Tetragonal Ge5S2Te3 from first principles

Ge5S2Te3 was derived from Pb5S2Se3 (I4/mmm; itself made from PbSe by substitution) by replacing Se by Te, then replacing Pb by Ge.

The geometry is from PBEsol (VASP, 500 eV cutoff) under symmetry constraints. Values from the machine-learned potential PET-MAD-S 1.6 follow a separate relaxation.

Computing times, on virtual CPUs of a shared server
Method | k-points | One run
PBEsol (VASP) | 6×6×6 | 4.3 min on 1 CPU
PET-MAD-S 1.6 | n/a | under 1 s on 1 CPU
One run is the wall time to compute the 10-atom cell from scratch, at fixed geometry with those k-points, plus any analysis of its bands, orbitals and charges, which differs between methods.

A machine-learned potential finds that this structure, once disturbed, distorts and gains at least 54 meV per atom. The formation energy's elemental references include the S8 molecule.

The crystal is tetragonal (I4/mmm). Its primitive cell in extended XYZ format, in Å:
10
Lattice="0 4.0559 0 -4.0559 0 0 -2.0279 -2.0279 14.1667" pbc="T T T"
S -2.028 2.028 5.737
S -4.056 0 8.43
Te -4.056 0 2.924
Te -2.028 2.028 0
Te -2.028 2.028 11.243
Ge -2.028 2.028 8.308
Ge -4.056 0 5.859
Ge -2.028 2.028 3.037
Ge 0 0 0
Ge -4.056 0 11.13

Property | Method and value
Formation energy (eV/atom) | PBEsol gives −0.098, PET-MAD-S 1.6 gives −0.021
Volume per atom (Å³) | PBEsol gives 23.30, PET-MAD-S 1.6 gives 24.30

It has no band gap in PBEsol.

At 0 K, PET-MAD-S 1.6 finds it unstable, with imaginary vibration at the zone centre (down to 148i cm⁻¹).